Relaxed structures: Sn2SSeTe2

One point defect at a time was put into Sn2SSeTe2: S-on-Sn antisite (next to 2 Se and 4 Te); Se-on-Sn antisite (next to 2 S, 2 Se and 2 Te). The perfect cell has 36 atoms. Its lattice was held, and the atoms relaxed.

Sn2SSeTe2 (C2/m), relaxed in r2SCAN (our DFT code):
{"group": "C2/m", "cell": {"a": 13.745, "b": 7.692, "c": 8.351, "beta": 126.35}, "sites": [["S", "4i", 0.2374, 0, 0.7003], ["Se", "4i", 0.2485, 0, 0.2663], ["Sn", "2a", 0, 0, 0], ["Sn", "2c", 0, 0, 0.5], ["Sn", "4f", 0.25, 0.25, 0.5], ["Te", "8j", 0.0151, 0.2682, 0.7652]]}

Sn2SSeTe2 (C2/m), relaxed in PBEsol (our DFT code):
{"group": "C2/m", "cell": {"a": 13.641, "b": 7.451, "c": 8.341, "beta": 126.67}, "sites": [["S", "4i", 0.241, 0, 0.7069], ["Se", "4i", 0.2479, 0.5, 0.7339], ["Sn", "2a", 0, 0, 0], ["Sn", "2c", 0, 0, 0.5], ["Sn", "4f", 0.25, 0.25, 0.5], ["Te", "8j", 0.019, 0.2798, 0.769]]}

Sn2SSeTe2 (C2/m), relaxed in LDA (CP2K):
{"group": "C2/m", "cell": {"a": 13.454, "b": 7.474, "c": 8.277, "beta": 127.03}, "sites": [["S", "4i", 0.2423, 0, 0.708], ["Se", "4i", 0.2471, 0.5, 0.7316], ["Sn", "2a", 0, 0, 0], ["Sn", "2c", 0, 0, 0.5], ["Sn", "4f", 0.25, 0.25, 0.5], ["Te", "8j", 0.0216, 0.2751, 0.7719]]}

A neutral S-on-Sn antisite (next to 2 Se and 4 Te) in Sn2SSeTe2 (C2/m), 36-atom cell, relaxed in r2SCAN (our DFT code):
{"group": "C2/m", "cell": {"a": 13.745, "b": 23.075, "c": 8.351, "beta": 126.35}, "sites": [["S", "2a", 0, 0, 0], ["S", "4i", 0.2366, 0, 0.6906], ["S", "8j", 0.2374, 0.3317, 0.7043], ["Se", "4i", 0.2343, 0, 0.2397], ["Se", "8j", 0.2492, 0.335, 0.2705], ["Sn", "2c", 0, 0, 0.5], ["Sn", "4f", 0.25, 0.25, 0.5], ["Sn", "4g", 0, 0.3345, 0], ["Sn", "4h", 0, 0.3314, 0.5], ["Sn", "8j", 0.2449, 0.0832, 0.4851], ["Te", "8j", 0.0117, 0.4223, 0.7571], ["Te", "8j", 0.015, 0.243, 0.7682], ["Te", "8j", 0.0189, 0.0874, 0.7807]]}

A neutral S-on-Sn antisite (next to 2 Se and 4 Te) in Sn2SSeTe2 (C2/m), 36-atom cell, relaxed in PBEsol (our DFT code):
{"group": "C2/m", "cell": {"a": 13.641, "b": 22.353, "c": 8.341, "beta": 126.67}, "sites": [["S", "2a", 0, 0, 0], ["S", "4i", 0.2401, 0, 0.6936], ["S", "8j", 0.2403, 0.3309, 0.7119], ["Se", "4i", 0.2335, 0, 0.2314], ["Se", "8j", 0.2469, 0.1645, 0.7274], ["Sn", "2c", 0, 0, 0.5], ["Sn", "4f", 0.25, 0.25, 0.5], ["Sn", "4g", 0, 0.3347, 0], ["Sn", "4h", 0, 0.33, 0.5], ["Sn", "8j", 0.2442, 0.0833, 0.4813], ["Te", "8j", 0.0146, 0.4253, 0.7579], ["Te", "8j", 0.0186, 0.2382, 0.772], ["Te", "8j", 0.0235, 0.0909, 0.7908]]}

A neutral S-on-Sn antisite (next to 2 Se and 4 Te) in Sn2SSeTe2 (C2/m), 36-atom cell, relaxed in LDA (CP2K):
{"group": "C2/m", "cell": {"a": 13.454, "b": 22.421, "c": 8.277, "beta": 127.03}, "sites": [["S", "2a", 0, 0, 0], ["S", "4i", 0.2412, 0, 0.6963], ["S", "8j", 0.2419, 0.3312, 0.7124], ["Se", "4i", 0.2366, 0, 0.2374], ["Se", "8j", 0.2458, 0.1646, 0.7258], ["Sn", "2c", 0, 0, 0.5], ["Sn", "4f", 0.25, 0.25, 0.5], ["Sn", "4g", 0, 0.3349, 0], ["Sn", "4h", 0, 0.3307, 0.5], ["Sn", "8j", 0.2444, 0.0832, 0.4827], ["Te", "8j", 0.0176, 0.4243, 0.7619], ["Te", "8j", 0.0215, 0.2404, 0.7752], ["Te", "8j", 0.0263, 0.0897, 0.7899]]}

A neutral Se-on-Sn antisite (next to 2 S, 2 Se and 2 Te) in Sn2SSeTe2 (C2/m), 36-atom cell, relaxed in r2SCAN (our DFT code):
36
Lattice="-4.7615 0 6.8611 8.9783 0 6.4786 -6.8699 11.5377 0.1912" pbc="T T T"
Sn -6.86 11.511 0.219
Te -1.316 2.043 1.635
Te -1.34 5.646 1.59
Se -4.712 11.504 1.952
S -4.729 7.737 2.149
Sn 1.066 1.905 3.343
Sn -2.4 7.712 3.405
Se -5.816 9.615 3.526
Sn -9.231 11.518 3.647
S -0.087 7.691 4.702
Se -0.036 3.838 4.932
S -6.903 11.493 4.903
Te 3.441 1.796 5.068
Se -6.92 7.726 5.1
Te -3.446 5.649 5.226
Te -3.451 9.779 5.208
Te -3.422 2.046 5.271
Sn 2.108 3.846 6.67
Sn -4.772 7.719 6.833
Te 0.784 1.773 8.301
Te 0.775 5.896 8.271
Te 0.798 9.45 8.323
Se 4.253 3.853 8.408
Te -6.079 9.769 8.467
S 4.304 0.001 8.638
Se -2.619 7.701 8.573
S -2.583 3.835 8.815
Sn 3.172 1.923 10.021
Sn 3.151 5.787 9.997
Sn -0.272 3.846 10.1
Sn -3.717 5.768 10.179
Sn -3.707 9.615 10.196
S 2.038 3.857 11.386
Se -4.796 11.529 11.819
Te -1.328 5.918 11.9
Te -1.336 9.461 11.925

A neutral Se-on-Sn antisite (next to 2 S, 2 Se and 2 Te) in Sn2SSeTe2 (C2/m), 36-atom cell, relaxed in PBEsol (our DFT code):
36
Lattice="-4.7581 0 6.8507 8.876 0 6.4023 -6.817 11.1763 0.2242" pbc="T T T"
Sn -6.811 11.148 0.259
Te -1.347 2.058 1.621
Te -1.364 5.378 1.555
Se -4.63 11.112 1.97
S -4.733 7.526 2.109
Sn 1.051 1.825 3.33
Sn -2.404 7.467 3.383
Se -5.788 9.314 3.537
Sn -9.172 11.16 3.692
S -0.099 7.44 4.712
Se -0.105 3.712 4.908
S -6.842 11.101 4.966
Te 3.443 1.664 5.055
Se -6.945 7.515 5.105
Te -3.411 5.392 5.23
Te -3.437 9.568 5.194
Te -3.394 2.073 5.296
Sn 2.059 3.725 6.626
Sn -4.765 7.479 6.816
Te 0.711 1.63 8.232
Te 0.675 5.786 8.198
Se 4.223 3.739 8.345
Te 0.738 9.06 8.283
Te -6.102 9.551 8.428
S 4.217 0.01 8.541
Se -2.59 7.455 8.539
S -2.621 3.707 8.746
Sn 3.067 5.626 9.923
Sn 3.104 1.871 9.964
Sn -0.32 3.725 10.052
Sn -3.744 5.58 10.14
Sn -3.729 9.314 10.164
S 1.981 3.744 11.358
Se -4.868 11.172 11.789
Te -1.351 5.821 11.872
Te -1.355 9.076 11.9

A neutral Se-on-Sn antisite (next to 2 S, 2 Se and 2 Te) in Sn2SSeTe2 (C2/m), 36-atom cell, relaxed in LDA (CP2K):
36
Lattice="-4.7275 0 6.7942 8.7167 0 6.2785 -6.7221 11.2107 0.2579" pbc="T T T"
Sn -6.715 11.183 0.292
Te -1.379 5.434 1.527
Te -1.356 2.032 1.591
Se -4.574 11.158 1.981
S -4.684 7.54 2.101
Sn 1.016 1.836 3.283
Sn -2.389 7.494 3.36
Se -5.725 9.342 3.526
Sn -9.061 11.191 3.692
S -0.11 7.465 4.666
Se -0.132 3.728 4.836
Te 3.383 1.702 4.991
S -6.766 11.145 4.951
Se -6.876 7.526 5.071
Te -3.371 5.442 5.203
Te -3.379 9.562 5.186
Te -3.349 2.039 5.268
Sn 1.995 3.737 6.536
Sn -4.734 7.502 6.76
Te 0.633 1.669 8.11
Te 0.606 5.772 8.081
Te 0.646 9.123 8.145
Se 4.122 3.746 8.237
Te -6.081 9.544 8.344
S 4.1 0.009 8.406
Se -2.599 7.478 8.465
S -2.644 3.724 8.647
Sn 3.007 1.875 9.826
Sn 2.973 5.638 9.789
Sn -0.369 3.737 9.933
Sn -3.745 5.599 10.041
Sn -3.73 9.342 10.062
S 1.906 3.75 11.219
Se -4.862 11.207 11.66
Te -1.372 5.804 11.757
Te -1.379 9.14 11.781
